Relaxed structures: CoFe

Biaxial strain was applied to CoFe in the (001) plane. Positive strain is tensile. The atoms and the rest of the lattice relaxed, so that the only stress is the imposed one.

CoFe (Pm-3m), -2% biaxial strain in the (001) plane, spin-polarized, relaxed in PBE (VASP):
{"group": "P4/mmm", "cell": {"a": 2.785, "c": 2.911}, "sites": [["Co", "1d", 0.5, 0.5, 0.5], ["Fe", "1a", 0, 0, 0]]}

CoFe (Pm-3m), -1% biaxial strain in the (001) plane, spin-polarized, relaxed in PBE (VASP):
{"group": "P4/mmm", "cell": {"a": 2.813, "c": 2.874}, "sites": [["Co", "1d", 0.5, 0.5, 0.5], ["Fe", "1a", 0, 0, 0]]}

CoFe (Pm-3m), +1% biaxial strain in the (001) plane, spin-polarized, relaxed in PBE (VASP):
{"group": "P4/mmm", "cell": {"a": 2.87, "c": 2.812}, "sites": [["Co", "1d", 0.5, 0.5, 0.5], ["Fe", "1a", 0, 0, 0]]}

CoFe (Pm-3m), +2% biaxial strain in the (001) plane, spin-polarized, relaxed in PBE (VASP):
{"group": "P4/mmm", "cell": {"a": 2.898, "c": 2.784}, "sites": [["Co", "1d", 0.5, 0.5, 0.5], ["Fe", "1a", 0, 0, 0]]}

CoFe (Pm-3m), +2% biaxial strain in the (001) plane, other dimensions held, spin-polarized, relaxed in PBE (VASP):
{"group": "P4/mmm", "cell": {"a": 2.898, "c": 2.841}, "sites": [["Co", "1d", 0.5, 0.5, 0.5], ["Fe", "1a", 0, 0, 0]]}
